Mn2Co21B6 (Fm-3m)

The starting structure is Materials Project mp-1194187.

Method
VASP relaxed the atoms and the lattice in PBE, with PBE PAW potentials (B, Mn_pv, Co), a 520 eV cutoff, Gaussian smearing of 0.1 eV and 5×5×5 k-points along the computed cell's own vectors. The spins are collinear and spin–orbit coupling is left out, so no moment has an orbital part. An atom's moment is the part within a sphere round it, so the atoms' moments needn't add up to the cell's. In a test, such moments on V to Ni lay typically 0.2 to 0.4 μB from measured ordered moments.

Computing times, on virtual CPUs of a shared server
Method | k-points | Work | Runs | Total CPU time
PBE (VASP) | 5×5×5 | 1 cell of 29 atoms, relaxed | 2 | 69 min
A total includes any relaxation, mostly from another method's geometry, and further runs for band edges, spin states, other properties or references, whose cells and meshes can differ.

The PBE formation energy is against the pure elements, each relaxed by the same method, and has no fitted corrections. In a test on known compounds, such values lay typically 0.05 eV per atom from measured enthalpies, and over 0.18 in one case of ten. It doesn't show whether the crystal is stable against other compounds.

Structure
The crystal is cubic (Fm-3m). Its 29-atom cell in fractional coordinates:
a, b, c = 7.363, 7.363, 7.363 Å; α, β, γ = 60°, 60°, 60°
B 0.724 0.724 0.276
B 0.276 0.724 0.276
B 0.724 0.276 0.276
B 0.276 0.276 0.724
B 0.724 0.276 0.724
B 0.276 0.724 0.724
Mn 0.75 0.75 0.75
Mn 0.25 0.25 0.25
Co 0 0 0
Co 0.6189 0.6189 0.1433
Co 0.6189 0.1433 0.6189
Co 0.1433 0.6189 0.6189
Co 0.6189 0.6189 0.6189
Co 0.3811 0.3811 0.8567
Co 0.3811 0.8567 0.3811
Co 0.8567 0.3811 0.3811
Co 0.3811 0.3811 0.3811
Co 0 0 0.3386
Co 0.6614 0 0.3386
Co 0 0.6614 0.3386
Co 0.6614 0.3386 0
Co 0 0.3386 0
Co 0 0.3386 0.6614
Co 0.3386 0.6614 0
Co 0.3386 0 0.6614
Co 0.3386 0 0
Co 0 0 0.6614
Co 0 0.6614 0
Co 0.6614 0 0

Spin moments in μB, in the same order of atoms:
PBE: −0.08 −0.08 −0.08 −0.08 −0.08 −0.08 2.80 2.80 1.66 0.66 0.66 0.66 0.66 0.66 0.66 0.66 0.66 1.31 1.31 1.31 1.31 1.31 1.31 1.31 1.31 1.31 1.31 1.31 1.31

Results
Property | Method and value
Net spin moment of the 29-atom cell | PBE gives 27.45 μB
Formation energy | PBE gives −0.167 eV/atom
Volume | PBE gives 9.73 Å³ per atom

In PBE the state given has parallel spins, and no gap or one of under 0.1 eV. Its spins started with sizes of 4 μB on Mn and 2.5 μB on Co. The crystal was relaxed from a start with parallel spins. No other order was tried, so the true one is left open. The relaxation kept the symmetry of the atoms and their starting spins. Any distortions of under 0.02 Å were then averaged out.